Relaxed structures: V4Fe5Ga

Films of V4Fe5Ga were cut with (110) or (101) faces. Each has the bulk's composition, and bare surfaces. Indices refer to the conventional cell of the ordered crystal (P4/mmm). On the cubic axes of the simpler crystal in which V and Ga aren't told apart, (110) is of the type {110} and (101) is of the type {510}. The in-plane lattice was held at the bulk's, and all atoms relaxed.

V4Fe5Ga (P4/mmm), spin-polarized, relaxed in r2SCAN (doubtful):
{"group": "P4/mmm", "cell": {"a": 2.958, "c": 14.404}, "sites": [["Fe", "1c", 0.5, 0.5, 0], ["Fe", "2h", 0.5, 0.5, 0.2019], ["Fe", "2h", 0.5, 0.5, 0.3973], ["Ga", "1b", 0, 0, 0.5], ["V", "2g", 0, 0, 0.102], ["V", "2g", 0, 0, 0.3056]]}

The (110) surface of V4Fe5Ga (P4/mmm), 8.0 Å film, spin-polarized, relaxed in r2SCAN (doubtful):
40
Lattice="14.4046 0 0 0 4.1837 0 0 0 19.0247" pbc="T T F"
Ga 7.202 2.092 5.899
V 4.467 2.092 6.305
V 9.938 2.092 6.305
V 1.49 2.092 6.411
V 12.915 2.092 6.411
Fe 0 0 6.488
Fe 2.957 0 6.483
Fe 5.882 0 6.459
Fe 8.523 0 6.459
Fe 11.448 0 6.483
Fe 5.768 2.092 8.259
Fe 8.637 2.092 8.259
Fe 2.968 2.092 8.442
Fe 11.437 2.092 8.442
V 1.482 0 8.476
V 4.424 0 8.457
V 9.98 0 8.457
V 12.922 0 8.476
Fe 0 2.092 8.47
Ga 7.202 0 8.606
Ga 7.202 2.092 10.419
V 1.482 2.092 10.549
V 12.922 2.092 10.549
Fe 0 0 10.554
Fe 2.968 0 10.583
Fe 11.437 0 10.583
V 4.424 2.092 10.567
V 9.98 2.092 10.567
Fe 5.768 0 10.766
Fe 8.637 0 10.766
Fe 0 2.092 12.537
Fe 2.957 2.092 12.542
Fe 11.448 2.092 12.542
V 1.49 0 12.614
V 12.915 0 12.614
Fe 5.882 2.092 12.566
Fe 8.523 2.092 12.566
V 4.467 0 12.72
V 9.938 0 12.72
Ga 7.202 0 13.126

The (101) surface of V4Fe5Ga (P4/mmm), 8.4 Å film, spin-polarized, relaxed in r2SCAN (doubtful):
30
Lattice="14.7051 0 0 0 2.9584 0 0 0 20.795" pbc="T T F"
Fe 9.165 1.479 6.367
V 1.4 0 6.464
Fe 11.631 1.479 6.913
V 4.388 0 6.954
Ga 7.173 0 7.079
Fe 14.338 1.479 7.512
Fe 2.659 1.479 8.037
V 9.836 0 8.109
Fe 5.53 1.479 8.525
V 12.675 0 8.68
Fe 8.128 1.479 9.135
V 0.877 0 9.228
V 3.819 0 9.823
Fe 10.955 1.479 9.915
Ga 6.498 0 10.398
Fe 13.85 1.479 10.398
Fe 2.04 1.479 10.881
V 9.176 0 10.972
V 12.119 0 11.567
Fe 4.867 1.479 11.66
V 0.32 0 12.115
Fe 7.465 1.479 12.27
V 3.159 0 12.686
Fe 10.336 1.479 12.758
Fe 13.362 1.479 13.283
Ga 5.822 0 13.716
V 8.607 0 13.841
Fe 1.364 1.479 13.882
V 11.595 0 14.331
Fe 3.831 1.479 14.428

The (101) surface of V4Fe5Ga (P4/mmm), 8.4 Å film, spin-polarized, relaxed in PBEsol (doubtful):
30
Lattice="14.426 0 0 0 2.8401 0 0 0 20.795" pbc="T T F"
Fe 8.833 1.42 6.539
V 1.409 0 6.678
V 4.125 0 7.115
Fe 11.477 1.42 7.182
Ga 6.922 0 7.368
Fe 14.364 1.42 7.738
V 9.681 0 8.046
Fe 2.556 1.42 8.247
V 12.487 0 8.569
Fe 5.222 1.42 8.65
Fe 8.078 1.42 9.286
V 0.836 0 9.392
Fe 10.793 1.42 9.843
V 3.703 0 9.944
Ga 6.374 0 10.398
Fe 13.587 1.42 10.398
V 9.046 0 10.851
Fe 1.956 1.42 10.952
V 11.913 0 11.403
Fe 4.67 1.42 11.509
Fe 7.526 1.42 12.145
V 0.261 0 12.226
Fe 10.193 1.42 12.548
V 3.068 0 12.749
Fe 12.811 1.42 13.057
Ga 5.827 0 13.427
Fe 1.272 1.42 13.613
V 8.624 0 13.68
V 11.34 0 14.117
Fe 3.916 1.42 14.256
